Relaxed structures: WSiO4

The W and Si atoms of WSiO4 were arranged in different patterns on the sites that they share. All patterns used one cell of 24 atoms with 8 of these sites, and the atoms and the lattice relaxed.

WSiO4 (Pmm2), Pmm2 order with 40% unlike pairs, unstable to distortion according to a learned potential, relaxed in PBEsol (VASP):
{"group": "Pmm2", "cell": {"a": 6.472, "b": 6.656, "c": 5.453}, "sites": [["O", "2e", 0.3218, 0, 0.4996], ["O", "2e", 0.322, 0, 0.0041], ["O", "2f", 0.215, 0.5, 0.4978], ["O", "2f", 0.2358, 0.5, 0.9919], ["O", "2g", 0, 0.2035, 0.7585], ["O", "2g", 0, 0.2244, 0.2575], ["O", "2h", 0.5, 0.3123, 0.7461], ["O", "2h", 0.5, 0.3147, 0.2506], ["Si", "1c", 0.5, 0, 0.252], ["Si", "1c", 0.5, 0, 0.7505], ["Si", "1d", 0.5, 0.5, 0.4977], ["Si", "1d", 0.5, 0.5, 0.998], ["W", "1a", 0, 0, 0.027], ["W", "1a", 0, 0, 0.4811], ["W", "1b", 0, 0.5, 0.2201], ["W", "1b", 0, 0.5, 0.7612]]}
